Relaxed structures from a DFT study of interstitial Co in BN (F-43m)

They can include metastable forms and reference structures, such as a clean host or a free molecule. Learned potentials proposed many of the starting structures, and made any amorphous part.

A periodic cell (B64CoN64, net moment 1 μB), relaxed in HSE06:
129
Lattice="-7.2194 0 7.2194 0 7.2194 7.2194 -7.2194 7.2194 0" pbc="T T T"
B -1.798 1.789 0.011
B -5.414 7.194 1.815
B -7.207 8.999 1.806
N -2.756 2.905 2.466
N -4.554 4.544 2.679
N -6.307 6.281 2.709
N -8.055 8.051 2.671
B -3.5 3.803 3.392
B -7.22 3.591 3.63
B -5.423 5.399 3.622
B -7.178 7.15 3.622
B -3.607 7.198 3.618
B -5.409 8.997 3.623
B -7.213 10.797 3.616
B -8.784 8.745 3.737
Co -3.281 2.068 3.947
N -6.33 4.506 4.531
N -2.692 4.522 4.487
N -8.065 6.237 4.537
N -4.51 6.295 4.519
N -9.68 7.82 4.472
N -6.303 8.086 4.526
N -8.086 9.865 4.538
N -4.764 2.666 4.726
B -9.018 3.59 5.432
B -10.818 5.389 5.432
B -7.202 5.38 5.434
B -3.616 5.398 5.421
B -5.404 7.193 5.433
B -1.807 7.196 5.426
B -3.606 9.003 5.427
B -9.043 10.787 5.408
B -5.414 10.805 5.423
B -7.226 12.602 5.419
B -5.486 3.646 5.481
B -8.962 7.117 5.484
B -7.193 8.985 5.452
B -3.861 1.913 5.654
N -8.116 4.492 6.334
N -4.519 4.516 6.348
N -9.917 6.28 6.346
N -6.304 6.3 6.34
N -2.709 6.293 6.324
N -4.507 8.101 6.328
N -6.313 9.899 6.327
N -8.135 11.692 6.31
N -6.364 2.698 6.375
N -11.775 8.062 6.385
N -8.101 8.089 6.354
N -9.962 9.923 6.362
B -7.227 3.593 7.247
B -9.017 5.404 7.226
B -5.409 5.411 7.25
B -10.827 7.189 7.239
B -3.605 7.203 7.234
B -9.031 8.993 7.235
B -5.418 9.007 7.225
B -7.228 10.798 7.222
B -9.03 12.601 7.221
B -5.42 12.608 7.223
B -7.225 14.408 7.226
B -7.201 7.2 7.252
B -12.674 9.003 7.267
B -10.842 10.832 7.258
N -8.105 2.691 8.122
N -9.914 4.536 8.084
N -6.309 4.5 8.144
N -11.736 6.301 8.121
N -8.108 6.303 8.141
N -4.501 6.308 8.146
N -13.544 8.091 8.137
N -9.929 8.1 8.133
N -6.303 8.106 8.146
N -2.7 8.112 8.128
N -11.742 9.908 8.145
N -8.125 9.9 8.13
N -4.54 9.921 8.091
N -9.928 11.708 8.134
N -6.329 11.705 8.119
N -8.122 13.5 8.116
B -8.973 3.639 8.969
B -10.828 5.425 8.996
B -7.198 5.406 9.043
B -9.017 7.204 9.033
B -10.831 9.002 9.039
B -7.217 9.003 9.041
B -3.607 9.071 8.958
B -12.636 10.811 9.046
B -9.023 10.801 9.035
B -5.429 10.81 9.022
B -10.821 12.603 9.032
B -7.221 12.602 9.027
B -9.016 14.401 9.02
B -5.394 7.214 9.056
N -8.096 4.506 9.931
N -9.922 6.305 9.925
N -6.302 6.306 9.948
N -11.731 8.097 9.935
N -8.121 8.102 9.939
N -13.534 9.898 9.939
N -9.926 9.902 9.938
N -6.323 9.909 9.947
N -11.727 11.708 9.941
N -8.115 11.697 9.932
N -9.905 13.47 9.906
N -4.493 8.121 9.953
B -8.999 5.415 10.827
B -7.224 7.194 10.847
B -9.022 9.003 10.843
B -10.825 10.806 10.843
B -12.625 12.613 10.845
B -8.999 12.588 10.843
B -10.747 14.33 10.848
B -5.493 9.008 10.905
N -8.12 6.297 11.739
N -9.926 8.099 11.74
N -11.729 9.902 11.742
N -8.123 9.905 11.747
N -13.535 11.705 11.739
N -9.919 11.705 11.743
N -11.713 13.51 11.748
N -6.352 8.075 11.758
B -12.642 14.405 12.648
B -7.237 9.004 12.667
N -9.924 9.909 13.545
N -11.734 11.713 13.536
N -13.544 13.501 13.541
N -8.13 8.095 13.55
B -10.828 10.827 14.432

A periodic cell (B64CoN64, charge -1), relaxed in HSE06:
129
Lattice="-7.2194 0 7.2194 0 7.2194 7.2194 -7.2194 7.2194 0" pbc="T T T"
B -1.799 1.77 0.036
B -1.794 0.038 1.769
B -1.804 3.599 1.816
B -3.615 5.406 1.811
B -5.413 7.216 1.811
B -7.209 9.027 1.818
N -2.716 2.704 2.711
N -4.522 4.507 2.711
N -6.317 6.316 2.709
N -8.111 8.136 2.707
B -8.944 5.541 3.486
B -3.667 0.083 3.596
B -1.811 1.803 3.613
B -7.23 3.609 3.622
B -3.619 3.604 3.615
B -0.005 3.609 3.614
B -5.423 5.411 3.615
B -1.811 5.411 3.615
B -7.214 7.23 3.614
B -3.615 7.216 3.62
B -5.423 9.019 3.623
N -4.524 2.706 4.513
N -6.324 4.509 4.516
N -2.718 4.51 4.515
N -8.112 6.33 4.505
N -4.522 6.314 4.517
N -9.945 8.127 4.513
N -6.326 8.121 4.516
N -8.133 9.926 4.515
B -7.205 1.786 5.421
B -3.621 1.8 5.422
B -5.421 3.604 5.423
B -1.815 3.607 5.419
B -7.229 5.404 5.418
B -3.619 5.412 5.422
B -0.004 5.413 5.417
B -9.051 7.194 5.406
B -5.429 7.217 5.42
B -1.805 7.21 5.427
B -7.237 9.021 5.418
B -5.422 10.829 5.417
B -8.914 3.494 5.531
B -3.612 8.991 5.459
B -10.686 5.19 5.6
N -6.308 2.696 6.328
N -4.524 4.511 6.318
N -6.337 6.319 6.31
N -2.716 6.313 6.321
N -11.732 8.115 6.322
N -8.147 8.117 6.312
N -4.529 8.112 6.326
N -9.939 9.926 6.318
N -6.34 9.927 6.318
N -8.133 11.73 6.318
N -8.081 4.49 6.359
N -9.912 6.284 6.352
B -7.204 3.604 7.24
B -3.621 3.605 7.225
B -9.011 5.398 7.243
B -5.439 5.419 7.213
B -1.81 5.414 7.223
B -10.834 7.202 7.222
B -7.244 7.221 7.213
B -3.623 7.227 7.217
B -12.625 9.015 7.229
B -9.043 9.022 7.223
B -5.436 9.026 7.22
B -7.237 10.828 7.225
B -5.422 12.622 7.227
B -7.209 14.427 7.217
B -3.612 10.786 7.256
N -8.114 2.696 8.139
N -9.928 4.495 8.137
N -6.344 4.511 8.104
N -11.735 6.307 8.128
N -8.139 6.317 8.121
N -4.542 6.353 8.081
N -13.53 8.114 8.128
N -9.94 8.118 8.126
N -6.348 8.136 8.108
N -2.71 8.126 8.117
N -11.733 9.921 8.127
N -8.147 9.932 8.127
N -4.529 9.918 8.132
N -9.944 11.731 8.116
N -6.327 11.728 8.123
N -8.111 13.537 8.108
B -3.662 5.43 8.947
B -5.431 3.623 9.02
B -7.245 5.422 9.01
B -9.038 7.219 9.026
B -5.45 7.24 9.005
B -10.835 9.025 9.043
B -7.245 9.033 9.024
B -3.624 9.029 9.018
B -5.43 10.826 9.029
B -7.214 12.632 9.016
B -9.051 10.84 9.051
N -11.902 11.84 9.768
N -9.895 13.65 9.809
N -8.132 4.51 9.929
N -9.935 6.313 9.931
N -6.399 6.359 9.883
N -11.736 8.116 9.936
N -8.14 8.124 9.927
N -4.543 8.165 9.888
N -13.539 9.925 9.936
N -6.338 9.934 9.925
N -8.113 11.739 9.915
N -9.915 9.896 9.958
B -5.52 5.472 10.773
B -7.245 7.235 10.823
B -9.012 9.005 10.848
B -5.44 9.034 10.826
B -10.696 10.655 11.046
Co -10.691 12.465 11.018
N -11.912 13.702 11.611
N -8.132 6.316 11.733
N -9.928 8.108 11.748
N -6.346 8.141 11.733
N -13.554 11.738 11.725
N -11.761 9.87 11.774
N -8.082 9.884 11.754
N -9.887 11.403 12.056
B -5.433 7.226 12.621
N -8.113 8.104 13.547
N -13.538 13.527 13.537
N -9.905 9.843 13.62
N -11.76 11.687 13.596

A periodic cell (B64CoN64, charge +3), relaxed in DD-RSH-CAM:
129
Lattice="-7.2194 0 7.2194 0 7.2194 7.2194 -7.2194 7.2194 0" pbc="T T T"
B -3.649 1.859 1.8
B -5.416 3.633 1.807
B -7.179 5.392 1.839
B -8.777 7.228 2.081
N -2.712 2.725 2.695
N -4.516 4.533 2.7
N -6.312 6.334 2.707
N -8.055 8.211 2.748
B -3.613 0.059 3.634
B -5.417 1.828 3.605
B -1.817 1.859 3.634
B -7.209 3.62 3.612
B -3.621 3.631 3.598
B -8.993 5.409 3.644
B -5.411 5.426 3.605
B -7.172 7.231 3.654
N -4.516 2.728 4.5
N -6.316 4.528 4.503
N -2.715 4.537 4.507
N -8.107 6.338 4.52
N -4.517 6.34 4.501
N -6.315 8.147 4.513
N -9.925 8.161 4.519
N -8.128 9.958 4.512
B -5.411 0.032 5.404
B -7.207 1.837 5.394
B -3.621 1.826 5.409
B -9.012 3.644 5.403
B -5.425 3.62 5.395
B -1.823 3.615 5.39
B -10.827 5.446 5.413
B -7.215 5.428 5.415
B -3.644 5.422 5.377
B -9.025 7.244 5.424
B -5.439 7.231 5.384
B -7.231 9.046 5.421
N -4.577 8.195 6.246
N -6.319 2.727 6.301
N -8.12 4.536 6.307
N -4.519 4.53 6.299
N -9.927 6.342 6.311
N -6.316 6.337 6.312
N -2.718 6.38 6.271
N -11.735 8.143 6.307
N -8.125 8.145 6.318
N -9.935 9.948 6.307
N -6.327 9.954 6.315
N -8.094 11.725 6.281
B -3.55 7.556 6.923
B -8.898 12.548 7.112
B -7.19 0.054 7.191
B -5.419 1.819 7.199
B -8.989 1.876 7.175
B -10.833 3.65 7.212
B -7.23 3.627 7.201
B -3.653 3.586 7.167
B -12.628 5.442 7.216
B -9.027 5.438 7.214
B -5.46 5.399 7.181
B -10.831 7.24 7.214
B -7.225 7.239 7.22
B -9.03 9.04 7.22
B -5.447 9.075 7.227
B -7.201 10.83 7.232
N -2.788 8.226 8.017
N -8.124 2.727 8.112
N -9.93 4.536 8.113
N -6.341 4.516 8.111
N -11.735 6.34 8.115
N -8.124 6.338 8.114
N -13.538 8.145 8.112
N -9.929 8.143 8.114
N -6.312 8.136 8.118
N -11.746 9.938 8.109
N -8.126 9.95 8.12
N -4.528 9.963 8.11
N -9.965 11.715 8.122
N -6.316 11.754 8.12
N -8.092 13.559 8.139
N -4.605 6.216 8.216
Co -2.781 6.385 8.168
B -7.196 1.851 9.01
B -9.035 3.637 9.015
B -5.473 3.578 9.007
B -3.923 5.152 8.983
B -10.831 5.438 9.018
B -7.241 5.435 9.022
B -12.626 7.239 9.017
B -9.026 7.241 9.017
B -10.828 9.035 9.014
B -7.216 9.043 9.027
B -5.446 7.239 9.057
B -9.008 10.82 9.052
N -8.135 4.534 9.92
N -9.93 6.341 9.918
N -6.336 6.335 9.935
N -11.732 8.145 9.917
N -8.12 8.146 9.916
N -4.507 8.139 9.912
N -13.546 9.945 9.924
N -9.927 9.946 9.922
N -6.315 9.946 9.923
N -8.121 11.747 9.926
N -11.789 11.68 9.992
N -9.823 13.655 10.001
B -7.234 3.641 10.824
B -9.034 5.441 10.817
B -10.829 7.24 10.811
B -7.223 7.25 10.822
B -12.632 9.041 10.82
B -9.011 9.049 10.814
B -10.821 10.826 10.848
B -5.449 5.447 10.855
N -8.123 6.344 11.723
N -6.316 8.147 11.719
N -9.922 8.157 11.712
N -11.736 9.956 11.721
N -8.117 9.95 11.72
N -13.545 11.757 11.733
N -9.926 11.755 11.721
N -11.729 13.561 11.718
B -7.2 5.452 12.61
B -8.977 7.286 12.578
B -10.819 9.102 12.574
B -12.637 10.862 12.639
N -8.114 8.152 13.523
N -9.925 9.969 13.509
N -11.733 11.762 13.527
N -13.539 13.564 13.529

A periodic cell (B64CoN64, charge +2, net moment 1 μB), relaxed in DD-RSH-CAM:
129
Lattice="-7.2194 0 7.2194 0 7.2194 7.2194 -7.2194 7.2194 0" pbc="T T T"
B -3.6 3.584 0.035
B -5.438 5.432 0.036
B -3.609 1.804 1.804
B -0.02 1.79 1.791
B -5.421 3.609 1.814
B -1.809 3.599 1.804
B -3.615 5.407 1.81
B -5.433 7.203 1.797
N -2.709 2.705 2.703
N -4.518 4.508 2.705
N -6.33 6.31 2.702
N -8.133 8.116 2.697
B -3.599 0.038 3.585
B -5.422 1.815 3.609
B -1.809 1.804 3.6
B -3.614 3.607 3.608
B -0.02 3.585 3.586
B -9.015 5.44 3.61
B -5.423 5.409 3.607
B -1.81 5.407 3.61
B -7.229 7.213 3.602
B -3.614 7.198 3.604
B -5.459 8.958 3.575
N -4.518 2.707 4.507
N -6.326 4.511 4.509
N -2.709 4.509 4.507
N -8.117 6.331 4.512
N -4.517 6.31 4.506
N -9.923 8.13 4.507
N -6.332 8.106 4.505
N -8.121 9.924 4.504
B -5.437 0.038 5.433
B -3.615 1.811 5.408
B -9.015 3.612 5.439
B -5.424 3.607 5.41
B -1.811 3.61 5.407
B -7.219 5.414 5.415
B -3.614 5.409 5.411
B -0.027 5.442 5.443
B -5.418 7.206 5.41
B -1.809 7.212 5.418
B -8.998 7.253 5.413
B -7.24 9.004 5.404
B -3.591 8.979 5.412
B -10.653 5.554 5.542
B -5.545 10.762 5.586
N -6.33 2.704 6.309
N -8.118 4.513 6.33
N -4.518 4.507 6.309
N -6.318 6.313 6.312
N -2.71 6.313 6.311
N -11.74 8.127 6.316
N -8.118 8.128 6.316
N -4.515 8.112 6.312
N -9.929 9.926 6.307
N -8.124 11.732 6.314
N -9.884 6.39 6.388
N -6.359 9.883 6.355
B -5.433 1.798 7.205
B -7.229 3.602 7.213
B -3.615 3.605 7.199
B -5.418 5.409 7.208
B -1.809 5.417 7.213
B -10.841 7.244 7.244
B -7.214 7.215 7.215
B -3.608 7.213 7.215
B -0.015 7.222 7.223
B -9.029 9.03 7.212
B -5.405 8.998 7.242
B -1.813 9.017 7.217
B -7.249 10.836 7.247
B -8.999 5.412 7.253
N -8.132 2.699 8.114
N -9.924 4.508 8.127
N -6.331 4.505 8.106
N -11.74 6.316 8.123
N -8.118 6.317 8.127
N -4.515 6.312 8.112
N -13.55 8.115 8.113
N -9.928 8.117 8.116
N -6.319 8.12 8.119
N -2.712 8.118 8.116
N -11.745 9.904 8.093
N -8.126 9.925 8.12
N -4.516 9.917 8.129
N -9.921 11.726 8.101
N -6.333 11.731 8.13
N -8.132 13.535 8.118
B -5.459 3.574 8.961
B -7.24 5.403 9.004
B -3.591 5.412 8.981
B -9.029 7.211 9.03
B -5.405 7.242 8.999
B -1.813 7.217 9.018
B -10.85 8.967 8.969
B -7.218 9.028 9.029
B -9.011 10.836 8.999
B -7.235 12.635 9.03
N -11.72 11.667 9.806
N -8.121 4.506 9.922
N -9.929 6.307 9.924
N -6.357 6.357 9.884
N -11.745 8.093 9.902
N -8.126 8.121 9.924
N -4.516 8.131 9.916
N -13.549 9.912 9.911
N -9.886 9.868 9.868
N -6.325 9.929 9.927
N -8.139 11.73 9.928
N -9.941 13.529 9.924
B -10.924 10.529 10.534
B -5.545 5.586 10.765
B -7.249 7.248 10.838
B -9.01 8.997 10.838
B -7.23 10.832 10.832
N -8.124 6.316 11.731
N -9.921 8.101 11.724
N -6.333 8.132 11.731
N -11.721 9.8 11.667
N -8.139 9.931 11.729
N -13.562 11.736 11.735
Co -11.664 11.695 11.695
N -11.744 13.626 11.717
N -9.853 11.842 11.838
B -7.236 9.03 12.636
N -8.131 8.119 13.534
N -9.942 9.925 13.527
N -13.54 13.539 13.537
N -11.747 11.714 13.619

A periodic cell (B64CoN64, net moment 1 μB), relaxed in DD-RSH-CAM:
129
Lattice="-7.2194 0 7.2194 0 7.2194 7.2194 -7.2194 7.2194 0" pbc="T T T"
B -1.8 1.79 0.013
B -5.414 7.194 1.814
B -7.21 9 1.808
N -2.763 2.908 2.458
N -4.553 4.547 2.679
N -6.305 6.281 2.71
N -8.056 8.054 2.673
B -3.492 3.812 3.378
B -7.218 3.59 3.63
B -5.422 5.397 3.622
B -7.178 7.147 3.62
B -3.607 7.199 3.619
B -5.411 8.997 3.623
B -7.211 10.796 3.613
B -8.782 8.736 3.743
Co -3.254 2.105 3.98
N -6.328 4.504 4.533
N -2.688 4.526 4.486
N -8.065 6.235 4.536
N -4.511 6.295 4.519
N -9.684 7.817 4.464
N -6.302 8.083 4.525
N -8.08 9.862 4.539
N -4.772 2.651 4.733
B -9.019 3.59 5.431
B -10.819 5.39 5.431
B -7.203 5.379 5.432
B -3.616 5.398 5.42
B -5.406 7.192 5.435
B -1.807 7.196 5.427
B -3.608 9.002 5.428
B -9.039 10.788 5.412
B -5.413 10.804 5.421
B -7.225 12.6 5.418
B -5.488 3.639 5.481
B -8.963 7.119 5.477
B -7.191 8.986 5.452
B -3.869 1.914 5.66
N -8.116 4.492 6.333
N -4.519 4.513 6.345
N -9.917 6.283 6.341
N -6.306 6.298 6.342
N -2.708 6.292 6.324
N -4.507 8.099 6.328
N -6.312 9.9 6.327
N -8.134 11.693 6.312
N -6.368 2.697 6.378
N -11.775 8.062 6.385
N -8.102 8.091 6.351
N -9.966 9.924 6.366
B -7.23 3.591 7.248
B -9.019 5.406 7.221
B -5.407 5.41 7.247
B -10.829 7.188 7.238
B -3.606 7.201 7.235
B -9.032 8.993 7.237
B -5.418 9.008 7.224
B -7.226 10.798 7.223
B -9.029 12.602 7.223
B -5.419 12.607 7.221
B -7.225 14.409 7.228
B -7.202 7.202 7.251
B -12.677 8.999 7.269
B -10.841 10.832 7.259
N -8.108 2.692 8.122
N -9.913 4.538 8.08
N -6.311 4.503 8.142
N -11.737 6.3 8.12
N -8.108 6.303 8.137
N -4.5 6.306 8.146
N -13.547 8.093 8.141
N -9.929 8.097 8.133
N -6.302 8.108 8.146
N -2.701 8.111 8.128
N -11.743 9.907 8.145
N -8.124 9.9 8.129
N -4.541 9.919 8.092
N -9.927 11.708 8.135
N -6.328 11.705 8.12
N -8.122 13.501 8.118
B -8.977 3.64 8.967
B -10.828 5.427 8.992
B -7.201 5.406 9.042
B -9.016 7.203 9.034
B -10.831 9.002 9.039
B -7.216 9.004 9.041
B -3.608 9.072 8.96
B -12.635 10.814 9.044
B -9.023 10.8 9.035
B -5.427 10.812 9.023
B -10.819 12.602 9.031
B -7.22 12.601 9.029
B -9.015 14.402 9.022
B -5.394 7.214 9.053
N -8.098 4.505 9.931
N -9.923 6.305 9.925
N -6.301 6.307 9.946
N -11.731 8.097 9.936
N -8.119 8.102 9.938
N -13.532 9.9 9.936
N -9.926 9.902 9.938
N -6.321 9.908 9.947
N -11.727 11.709 9.94
N -8.115 11.695 9.933
N -9.908 13.471 9.905
N -4.488 8.124 9.957
B -8.998 5.417 10.827
B -7.224 7.191 10.848
B -9.022 9.001 10.843
B -10.825 10.806 10.843
B -12.626 12.613 10.843
B -9 12.589 10.841
B -10.749 14.333 10.843
B -5.491 9.004 10.907
N -8.12 6.296 11.74
N -9.926 8.099 11.742
N -11.729 9.902 11.74
N -8.122 9.903 11.747
N -13.535 11.704 11.738
N -9.919 11.706 11.742
N -11.715 13.509 11.746
N -6.353 8.071 11.757
B -7.237 9.001 12.667
B -12.644 14.403 12.652
N -9.924 9.908 13.543
N -11.732 11.711 13.535
N -13.547 13.499 13.542
N -8.131 8.095 13.552
B -10.827 10.826 14.431

A periodic cell (B64CoN64, charge -1), relaxed in DD-RSH-CAM:
129
Lattice="-7.2194 0 7.2194 0 7.2194 7.2194 -7.2194 7.2194 0" pbc="T T T"
B -1.798 1.77 0.037
B -1.795 0.039 1.768
B -1.803 3.599 1.817
B -3.615 5.406 1.811
B -5.414 7.217 1.81
B -7.208 9.028 1.82
N -2.715 2.704 2.71
N -4.521 4.507 2.712
N -6.317 6.316 2.708
N -8.113 8.135 2.706
B -8.95 5.548 3.48
B -3.671 0.083 3.59
B -1.811 1.803 3.613
B -7.231 3.61 3.624
B -3.618 3.604 3.615
B -0.002 3.611 3.614
B -5.423 5.412 3.614
B -1.81 5.412 3.615
B -7.215 7.231 3.614
B -3.616 7.216 3.62
B -5.424 9.02 3.624
N -4.525 2.707 4.512
N -6.323 4.509 4.515
N -2.716 4.51 4.515
N -8.113 6.331 4.503
N -4.521 6.314 4.517
N -9.945 8.126 4.511
N -6.327 8.121 4.516
N -8.133 9.926 4.513
B -7.206 1.787 5.421
B -3.621 1.8 5.42
B -5.422 3.603 5.423
B -1.814 3.607 5.419
B -7.23 5.403 5.416
B -3.618 5.411 5.422
B -0.002 5.412 5.415
B -9.05 7.193 5.405
B -5.43 7.217 5.419
B -1.803 7.21 5.427
B -7.238 9.022 5.418
B -5.421 10.828 5.419
B -8.912 3.488 5.536
B -3.613 8.989 5.461
B -10.676 5.18 5.606
N -6.307 2.695 6.329
N -4.524 4.512 6.318
N -6.338 6.319 6.309
N -2.715 6.314 6.32
N -11.731 8.114 6.319
N -8.146 8.117 6.312
N -4.529 8.11 6.326
N -9.939 9.926 6.317
N -6.34 9.925 6.319
N -8.133 11.731 6.317
N -8.081 4.489 6.359
N -9.909 6.281 6.353
B -7.205 3.604 7.239
B -3.621 3.605 7.226
B -9.01 5.397 7.244
B -5.441 5.42 7.213
B -1.811 5.414 7.223
B -10.834 7.201 7.221
B -7.244 7.221 7.214
B -3.623 7.227 7.218
B -12.623 9.016 7.229
B -9.042 9.023 7.223
B -5.435 9.026 7.22
B -7.238 10.828 7.224
B -5.422 12.622 7.226
B -7.208 14.425 7.218
B -3.612 10.783 7.259
N -8.111 2.695 8.141
N -9.927 4.494 8.139
N -6.345 4.511 8.104
N -11.736 6.307 8.127
N -8.14 6.317 8.121
N -4.543 6.355 8.079
N -13.529 8.116 8.127
N -9.939 8.118 8.125
N -6.348 8.137 8.107
N -2.708 8.126 8.117
N -11.731 9.924 8.128
N -8.146 9.932 8.127
N -4.529 9.917 8.134
N -9.945 11.732 8.117
N -6.327 11.728 8.123
N -8.112 13.538 8.107
B -3.665 5.435 8.947
B -5.431 3.627 9.019
B -7.246 5.424 9.009
B -9.039 7.22 9.027
B -5.452 7.242 9.004
B -10.835 9.025 9.044
B -7.244 9.033 9.025
B -3.623 9.029 9.018
B -5.43 10.828 9.029
B -7.215 12.633 9.015
B -9.05 10.841 9.052
N -11.905 11.851 9.765
N -9.904 13.653 9.805
N -8.131 4.51 9.929
N -9.935 6.312 9.931
N -6.403 6.361 9.881
N -11.736 8.118 9.936
N -8.141 8.124 9.927
N -4.544 8.168 9.886
N -13.538 9.927 9.936
N -6.338 9.936 9.925
N -8.114 11.741 9.914
N -9.913 9.896 9.961
B -5.519 5.478 10.767
B -7.246 7.237 10.822
B -9.012 9.004 10.848
B -5.442 9.034 10.826
Co -10.683 12.453 11.033
B -10.688 10.65 11.055
N -11.915 13.707 11.599
N -8.131 6.315 11.733
N -9.929 8.107 11.749
N -6.346 8.142 11.733
N -13.551 11.739 11.724
N -11.761 9.869 11.774
N -8.082 9.883 11.755
N -9.896 11.385 12.073
B -5.433 7.227 12.617
N -8.111 8.102 13.549
N -13.537 13.527 13.535
N -9.904 9.838 13.625
N -11.76 11.687 13.598

A periodic cell (B64CoN64, charge +1, net moment 2 μB), relaxed in HSE06:
129
Lattice="-7.2194 0 7.2194 0 7.2194 7.2194 -7.2194 7.2194 0" pbc="T T T"
B -3.599 3.591 0.031
B -5.435 5.426 0.031
B -0.007 1.799 1.798
B -1.81 3.602 1.802
B -3.614 5.411 1.807
B -5.423 7.215 1.802
N -2.712 2.704 2.701
N -4.517 4.508 2.701
N -6.321 6.313 2.701
N -8.126 8.118 2.7
B -3.603 0.03 3.592
B -1.81 1.802 3.602
B -3.614 3.606 3.605
B -0.038 3.594 3.592
B -8.995 5.422 3.591
B -5.419 5.411 3.605
B -1.816 5.411 3.605
B -7.223 7.214 3.602
B -3.614 7.209 3.605
B -5.431 8.987 3.592
N -4.517 2.704 4.505
N -6.321 4.508 4.505
N -2.713 4.508 4.505
N -8.117 6.32 4.505
N -4.517 6.312 4.505
N -9.924 8.127 4.505
N -6.33 8.108 4.505
N -8.136 9.915 4.505
B -5.436 0.033 5.423
B -3.614 1.808 5.41
B -8.992 3.589 5.423
B -5.419 3.606 5.41
B -1.816 3.606 5.41
B -7.218 5.41 5.41
B -3.614 5.41 5.409
B -0.04 5.425 5.424
B -9.009 7.236 5.402
B -5.419 7.209 5.41
B -1.811 7.214 5.414
B -7.245 8.999 5.404
B -3.601 8.985 5.424
B -10.73 5.516 5.542
B -5.53 10.712 5.525
N -6.321 2.704 6.311
N -8.116 4.507 6.318
N -4.517 4.508 6.309
N -6.322 6.313 6.31
N -2.712 6.313 6.31
N -11.738 8.129 6.318
N -8.127 8.117 6.31
N -4.516 8.107 6.319
N -9.931 9.923 6.309
N -8.137 11.729 6.319
N -9.889 6.356 6.354
N -6.364 9.88 6.354
B -5.422 1.803 7.214
B -7.222 3.603 7.214
B -3.614 3.606 7.208
B -9.007 5.404 7.236
B -5.419 5.411 7.208
B -1.811 5.414 7.214
B -10.841 7.238 7.236
B -7.222 7.213 7.211
B -3.611 7.214 7.214
B -0.008 7.219 7.219
B -9.031 9.022 7.211
B -5.413 8.999 7.235
B -1.806 9.017 7.219
B -7.245 10.831 7.235
N -8.126 2.703 8.116
N -9.922 4.507 8.125
N -6.33 4.508 8.105
N -11.737 6.322 8.125
N -8.127 6.314 8.114
N -4.516 6.322 8.104
N -13.542 8.118 8.116
N -9.931 8.117 8.114
N -6.323 8.118 8.114
N -2.711 8.118 8.116
N -11.736 9.915 8.105
N -8.126 9.922 8.114
N -4.515 9.915 8.124
N -9.922 11.728 8.104
N -6.33 11.729 8.125
N -8.127 13.534 8.116
B -5.43 3.595 8.987
B -7.246 5.405 8.997
B -3.602 5.423 8.985
B -9.032 7.213 9.021
B -5.414 7.239 8.996
B -1.807 7.218 9.017
B -10.839 8.998 8.997
B -7.221 9.023 9.021
B -3.611 9.021 9.021
B -9.005 10.83 8.996
B -5.419 10.825 9.026
B -7.223 12.634 9.021
N -11.733 11.729 9.803
N -8.136 4.508 9.912
N -9.931 6.313 9.919
N -6.369 6.36 9.873
N -11.736 8.108 9.912
N -8.126 8.118 9.918
N -4.516 8.129 9.911
N -13.54 9.924 9.921
N -9.884 9.875 9.873
N -6.321 9.923 9.919
N -8.115 11.728 9.911
N -9.931 13.532 9.921
B -5.537 5.542 10.715
B -10.702 10.709 10.713
B -7.248 7.239 10.829
B -9.005 8.997 10.829
B -5.42 9.028 10.824
B -7.217 10.825 10.824
N -8.137 6.322 11.726
N -9.922 8.107 11.725
N -6.332 8.13 11.726
N -11.734 9.807 11.727
N -8.114 9.913 11.726
N -13.656 11.731 11.726
Co -11.735 11.729 11.716
N -9.814 11.715 11.719
N -11.748 13.65 11.719
B -7.223 9.022 12.633
N -8.126 8.118 13.532
N -9.93 9.921 13.531
N -13.542 13.534 13.531
N -11.734 11.73 13.643
